Relaxed structures: Mg4IrZn

In Mg4IrZn, one Ir atom in 10 was replaced by Rh, Ag or Au. All runs used one cell of 60 atoms, in which the atoms and the lattice relaxed.

Mg4IrZn (I4/m), relaxed in r2SCAN:
{"group": "I4/m", "cell": {"a": 6.469, "c": 10.97}, "sites": [["Ir", "4e", 0, 0, 0.2504], ["Mg", "16i", 0.1749, 0.6753, 0.1379], ["Zn", "2a", 0, 0, 0], ["Zn", "2b", 0, 0, 0.5]]}

Mg4IrZn (I4/m), relaxed in PBEsol:
{"group": "I4/m", "cell": {"a": 6.472, "c": 10.881}, "sites": [["Ir", "4e", 0, 0, 0.2501], ["Mg", "16i", 0.1739, 0.6739, 0.1378], ["Zn", "2a", 0, 0, 0], ["Zn", "2b", 0, 0, 0.5]]}

Mg4IrZn (I4/m), relaxed in r2SCAN+rVV10:
{"group": "I4/m", "cell": {"a": 6.451, "c": 10.933}, "sites": [["Ir", "4e", 0, 0, 0.2504], ["Mg", "16i", 0.1743, 0.6746, 0.1378], ["Zn", "2a", 0, 0, 0], ["Zn", "2b", 0, 0, 0.5]]}

Mg4IrZn (I4/m), relaxed in HSE06:
{"group": "I4/m", "cell": {"a": 6.5, "c": 11.006}, "sites": [["Ir", "4e", 0, 0, 0.2504], ["Mg", "16i", 0.1753, 0.6756, 0.139], ["Zn", "2a", 0, 0, 0], ["Zn", "2b", 0, 0, 0.5]]}

Rh substituting for Ir in Mg4IrZn (I4/m), 1 in 10, relaxed in r2SCAN:
{"group": "I4", "cell": {"a": 14.449, "c": 10.989}, "sites": [["Ir", "2a", 0, 0, 0.7494], ["Ir", "8c", 0.0998, 0.7005, 0.2495], ["Ir", "8c", 0.1, 0.7, 0.7506], ["Mg", "8c", 0.005, 0.8352, 0.862], ["Mg", "8c", 0.0056, 0.8358, 0.1369], ["Mg", "8c", 0.0351, 0.3949, 0.1381], ["Mg", "8c", 0.0354, 0.3951, 0.8621], ["Mg", "8c", 0.0649, 0.3044, 0.362], ["Mg", "8c", 0.0649, 0.3055, 0.6379], ["Mg", "8c", 0.0942, 0.8651, 0.363], ["Mg", "8c", 0.095, 0.8648, 0.6379], ["Mg", "8c", 0.2043, 0.2349, 0.138], ["Mg", "8c", 0.2053, 0.2354, 0.862], ["Rh", "2a", 0, 0, 0.2505], ["Zn", "2a", 0, 0, 0.5017], ["Zn", "2a", 0, 0, 0.9982], ["Zn", "8c", 0.1001, 0.6999, 0.5003], ["Zn", "8c", 0.1001, 0.6998, 0.9997]]}

Rh substituting for Ir in Mg4IrZn (I4/m), 1 in 10, relaxed in PBEsol:
{"group": "I4", "cell": {"a": 14.459, "c": 10.898}, "sites": [["Ir", "2a", 0, 0, 0.7497], ["Ir", "8c", 0.0998, 0.7005, 0.2498], ["Ir", "8c", 0.1, 0.7, 0.7502], ["Mg", "8c", 0.0043, 0.8349, 0.8621], ["Mg", "8c", 0.0049, 0.8355, 0.1369], ["Mg", "8c", 0.0347, 0.3956, 0.1379], ["Mg", "8c", 0.035, 0.3957, 0.8623], ["Mg", "8c", 0.0653, 0.3047, 0.6378], ["Mg", "8c", 0.0653, 0.3037, 0.3621], ["Mg", "8c", 0.0949, 0.8655, 0.363], ["Mg", "8c", 0.0957, 0.8652, 0.6378], ["Mg", "8c", 0.2036, 0.2346, 0.1379], ["Mg", "8c", 0.2046, 0.235, 0.8622], ["Rh", "2a", 0, 0, 0.2502], ["Zn", "2a", 0, 0, 0.5015], ["Zn", "2a", 0, 0, 0.9985], ["Zn", "8c", 0.1001, 0.6999, 0.5002], ["Zn", "8c", 0.1001, 0.6999, 0.9998]]}

Rh substituting for Ir in Mg4IrZn (I4/m), 1 in 10, relaxed in r2SCAN+rVV10:
{"group": "I4", "cell": {"a": 14.411, "c": 10.951}, "sites": [["Ir", "2a", 0, 0, 0.7494], ["Ir", "8c", 0.0998, 0.7005, 0.2495], ["Ir", "8c", 0.1, 0.7, 0.7506], ["Mg", "8c", 0.0046, 0.8351, 0.8621], ["Mg", "8c", 0.0052, 0.8357, 0.1368], ["Mg", "8c", 0.0349, 0.3953, 0.1379], ["Mg", "8c", 0.0352, 0.3955, 0.8623], ["Mg", "8c", 0.0651, 0.304, 0.3621], ["Mg", "8c", 0.0651, 0.305, 0.6378], ["Mg", "8c", 0.0946, 0.8652, 0.3631], ["Mg", "8c", 0.0955, 0.865, 0.6378], ["Mg", "8c", 0.2039, 0.2347, 0.1379], ["Mg", "8c", 0.2049, 0.2352, 0.8622], ["Rh", "2a", 0, 0, 0.2505], ["Zn", "2a", 0, 0, 0.5017], ["Zn", "2a", 0, 0, 0.9982], ["Zn", "8c", 0.1001, 0.6999, 0.5003], ["Zn", "8c", 0.1001, 0.6999, 0.9997]]}

Rh substituting for Ir in Mg4IrZn (I4/m), 1 in 10, relaxed in HSE06:
{"group": "I4", "cell": {"a": 14.518, "c": 11.028}, "sites": [["Ir", "2a", 0, 0, 0.7495], ["Ir", "8c", 0.0998, 0.7007, 0.2495], ["Ir", "8c", 0.0999, 0.7, 0.7505], ["Mg", "8c", 0.0052, 0.8353, 0.8609], ["Mg", "8c", 0.0059, 0.8359, 0.1378], ["Mg", "8c", 0.0351, 0.3947, 0.1392], ["Mg", "8c", 0.0355, 0.3949, 0.8609], ["Mg", "8c", 0.0649, 0.3046, 0.3608], ["Mg", "8c", 0.065, 0.3056, 0.6391], ["Mg", "8c", 0.094, 0.8651, 0.3621], ["Mg", "8c", 0.0947, 0.8648, 0.639], ["Mg", "8c", 0.2044, 0.235, 0.1391], ["Mg", "8c", 0.2056, 0.2354, 0.8609], ["Rh", "2a", 0, 0, 0.2504], ["Zn", "2a", 0, 0, 0.502], ["Zn", "2a", 0, 0, 0.998], ["Zn", "8c", 0.1001, 0.6999, 0.5003], ["Zn", "8c", 0.1002, 0.6998, 0.9997]]}

Ag substituting for Ir in Mg4IrZn (I4/m), 1 in 10, relaxed in r2SCAN:
{"group": "I4", "cell": {"a": 14.501, "c": 10.991}, "sites": [["Ag", "2a", 0, 0, 0.2499], ["Ir", "2a", 0, 0, 0.7494], ["Ir", "8c", 0.101, 0.6996, 0.7506], ["Ir", "8c", 0.1012, 0.6983, 0.2496], ["Mg", "8c", 0.0064, 0.8299, 0.1335], ["Mg", "8c", 0.0067, 0.8352, 0.862], ["Mg", "8c", 0.0343, 0.3944, 0.8624], ["Mg", "8c", 0.0344, 0.395, 0.1385], ["Mg", "8c", 0.0636, 0.3046, 0.638], ["Mg", "8c", 0.0637, 0.303, 0.3612], ["Mg", "8c", 0.0947, 0.8644, 0.6376], ["Mg", "8c", 0.0973, 0.8604, 0.3659], ["Mg", "8c", 0.2037, 0.2338, 0.1389], ["Mg", "8c", 0.2038, 0.2347, 0.8619], ["Zn", "2a", 0, 0, 0.5052], ["Zn", "2a", 0, 0, 0.9947], ["Zn", "8c", 0.1014, 0.6977, 0.5014], ["Zn", "8c", 0.1021, 0.6977, 0.9987]]}

Ag substituting for Ir in Mg4IrZn (I4/m), 1 in 10, relaxed in PBEsol:
{"group": "I4", "cell": {"a": 14.505, "c": 10.904}, "sites": [["Ag", "2a", 0, 0, 0.2498], ["Ir", "2a", 0, 0, 0.7496], ["Ir", "8c", 0.101, 0.6996, 0.7503], ["Ir", "8c", 0.1011, 0.6983, 0.2498], ["Mg", "8c", 0.0055, 0.8298, 0.1336], ["Mg", "8c", 0.0061, 0.8349, 0.8621], ["Mg", "8c", 0.034, 0.3951, 0.8625], ["Mg", "8c", 0.0342, 0.3957, 0.1385], ["Mg", "8c", 0.0638, 0.304, 0.6378], ["Mg", "8c", 0.064, 0.3025, 0.3615], ["Mg", "8c", 0.0954, 0.8647, 0.6374], ["Mg", "8c", 0.098, 0.8609, 0.3658], ["Mg", "8c", 0.2031, 0.2344, 0.862], ["Mg", "8c", 0.2033, 0.2336, 0.1387], ["Zn", "2a", 0, 0, 0.5047], ["Zn", "2a", 0, 0, 0.995], ["Zn", "8c", 0.1014, 0.6978, 0.5012], ["Zn", "8c", 0.1021, 0.6978, 0.9989]]}

Ag substituting for Ir in Mg4IrZn (I4/m), 1 in 10, relaxed in r2SCAN+rVV10:
{"group": "I4", "cell": {"a": 14.461, "c": 10.954}, "sites": [["Ag", "2a", 0, 0, 0.25], ["Ir", "2a", 0, 0, 0.7493], ["Ir", "8c", 0.101, 0.6996, 0.7506], ["Ir", "8c", 0.1012, 0.6983, 0.2496], ["Mg", "8c", 0.006, 0.8299, 0.1334], ["Mg", "8c", 0.0064, 0.8351, 0.8621], ["Mg", "8c", 0.0342, 0.3948, 0.8625], ["Mg", "8c", 0.0343, 0.3954, 0.1384], ["Mg", "8c", 0.0637, 0.3042, 0.6379], ["Mg", "8c", 0.0638, 0.3027, 0.3614], ["Mg", "8c", 0.0952, 0.8645, 0.6375], ["Mg", "8c", 0.0977, 0.8606, 0.366], ["Mg", "8c", 0.2034, 0.2337, 0.1388], ["Mg", "8c", 0.2034, 0.2346, 0.8621], ["Zn", "2a", 0, 0, 0.505], ["Zn", "2a", 0, 0, 0.9949], ["Zn", "8c", 0.1014, 0.6978, 0.5013], ["Zn", "8c", 0.1021, 0.6977, 0.9987]]}

Ag substituting for Ir in Mg4IrZn (I4/m), 1 in 10, relaxed in HSE06:
{"group": "I4", "cell": {"a": 14.581, "c": 11.027}, "sites": [["Ag", "2a", 0, 0, 0.2497], ["Ir", "2a", 0, 0, 0.7493], ["Ir", "8c", 0.1012, 0.6996, 0.7505], ["Ir", "8c", 0.1014, 0.698, 0.2497], ["Mg", "8c", 0.0066, 0.8288, 0.134], ["Mg", "8c", 0.0074, 0.8354, 0.861], ["Mg", "8c", 0.0342, 0.394, 0.8613], ["Mg", "8c", 0.0342, 0.395, 0.14], ["Mg", "8c", 0.0633, 0.3047, 0.6392], ["Mg", "8c", 0.0635, 0.3029, 0.36], ["Mg", "8c", 0.0944, 0.8644, 0.6384], ["Mg", "8c", 0.0977, 0.8595, 0.3652], ["Mg", "8c", 0.2035, 0.2346, 0.8607], ["Mg", "8c", 0.204, 0.2337, 0.1402], ["Zn", "2a", 0, 0, 0.5049], ["Zn", "2a", 0, 0, 0.9948], ["Zn", "8c", 0.1016, 0.6972, 0.5016], ["Zn", "8c", 0.1025, 0.6971, 0.9985]]}

Au substituting for Ir in Mg4IrZn (I4/m), 1 in 10, relaxed in r2SCAN:
{"group": "I4", "cell": {"a": 14.498, "c": 10.982}, "sites": [["Au", "2a", 0, 0, 0.2501], ["Ir", "2a", 0, 0, 0.7495], ["Ir", "8c", 0.1008, 0.6996, 0.7505], ["Ir", "8c", 0.1009, 0.6988, 0.2496], ["Mg", "8c", 0.0061, 0.8312, 0.1345], ["Mg", "8c", 0.0062, 0.8349, 0.862], ["Mg", "8c", 0.0345, 0.3949, 0.1384], ["Mg", "8c", 0.0346, 0.3946, 0.8623], ["Mg", "8c", 0.0639, 0.3048, 0.638], ["Mg", "8c", 0.064, 0.3035, 0.3615], ["Mg", "8c", 0.095, 0.8643, 0.6377], ["Mg", "8c", 0.0967, 0.8615, 0.3651], ["Mg", "8c", 0.2039, 0.2341, 0.1386], ["Mg", "8c", 0.2043, 0.2349, 0.8619], ["Zn", "2a", 0, 0, 0.506], ["Zn", "2a", 0, 0, 0.9939], ["Zn", "8c", 0.101, 0.6983, 0.501], ["Zn", "8c", 0.1015, 0.6983, 0.999]]}

Au substituting for Ir in Mg4IrZn (I4/m), 1 in 10, relaxed in PBEsol:
{"group": "I4", "cell": {"a": 14.502, "c": 10.897}, "sites": [["Au", "2a", 0, 0, 0.2499], ["Ir", "2a", 0, 0, 0.7497], ["Ir", "8c", 0.1008, 0.6997, 0.7502], ["Ir", "8c", 0.1008, 0.6988, 0.2499], ["Mg", "8c", 0.0052, 0.8308, 0.1346], ["Mg", "8c", 0.0056, 0.8346, 0.8622], ["Mg", "8c", 0.0342, 0.3952, 0.8624], ["Mg", "8c", 0.0343, 0.3956, 0.1383], ["Mg", "8c", 0.0642, 0.3041, 0.6378], ["Mg", "8c", 0.0643, 0.303, 0.3616], ["Mg", "8c", 0.0956, 0.8647, 0.6375], ["Mg", "8c", 0.0976, 0.8618, 0.3651], ["Mg", "8c", 0.2036, 0.2345, 0.8621], ["Mg", "8c", 0.2036, 0.2339, 0.1384], ["Zn", "2a", 0, 0, 0.5055], ["Zn", "2a", 0, 0, 0.9943], ["Zn", "8c", 0.1009, 0.6983, 0.5009], ["Zn", "8c", 0.1015, 0.6983, 0.9992]]}

Au substituting for Ir in Mg4IrZn (I4/m), 1 in 10, relaxed in r2SCAN+rVV10:
{"group": "I4", "cell": {"a": 14.459, "c": 10.944}, "sites": [["Au", "2a", 0, 0, 0.2501], ["Ir", "2a", 0, 0, 0.7494], ["Ir", "8c", 0.1008, 0.6997, 0.7505], ["Ir", "8c", 0.1008, 0.6988, 0.2496], ["Mg", "8c", 0.0056, 0.8312, 0.1344], ["Mg", "8c", 0.0058, 0.8348, 0.8622], ["Mg", "8c", 0.0344, 0.395, 0.8624], ["Mg", "8c", 0.0344, 0.3953, 0.1383], ["Mg", "8c", 0.0641, 0.3044, 0.6379], ["Mg", "8c", 0.0642, 0.3032, 0.3616], ["Mg", "8c", 0.0954, 0.8645, 0.6376], ["Mg", "8c", 0.0971, 0.8617, 0.3651], ["Mg", "8c", 0.2037, 0.234, 0.1385], ["Mg", "8c", 0.2039, 0.2347, 0.8621], ["Zn", "2a", 0, 0, 0.5057], ["Zn", "2a", 0, 0, 0.9941], ["Zn", "8c", 0.1009, 0.6984, 0.501], ["Zn", "8c", 0.1015, 0.6983, 0.9991]]}

Au substituting for Ir in Mg4IrZn (I4/m), 1 in 10, relaxed in HSE06:
{"group": "I4", "cell": {"a": 14.577, "c": 11.015}, "sites": [["Au", "2a", 0, 0, 0.2502], ["Ir", "2a", 0, 0, 0.7495], ["Ir", "8c", 0.101, 0.6997, 0.7504], ["Ir", "8c", 0.1011, 0.6985, 0.2496], ["Mg", "8c", 0.0064, 0.8304, 0.1353], ["Mg", "8c", 0.007, 0.835, 0.8612], ["Mg", "8c", 0.0344, 0.3942, 0.8612], ["Mg", "8c", 0.0345, 0.3948, 0.1397], ["Mg", "8c", 0.0636, 0.3049, 0.6392], ["Mg", "8c", 0.0638, 0.3037, 0.3603], ["Mg", "8c", 0.0945, 0.8643, 0.6385], ["Mg", "8c", 0.0971, 0.8607, 0.3642], ["Mg", "8c", 0.204, 0.2348, 0.8606], ["Mg", "8c", 0.2042, 0.2341, 0.1398], ["Zn", "2a", 0, 0, 0.5054], ["Zn", "2a", 0, 0, 0.9945], ["Zn", "8c", 0.1011, 0.698, 0.5011], ["Zn", "8c", 0.1018, 0.6979, 0.999]]}
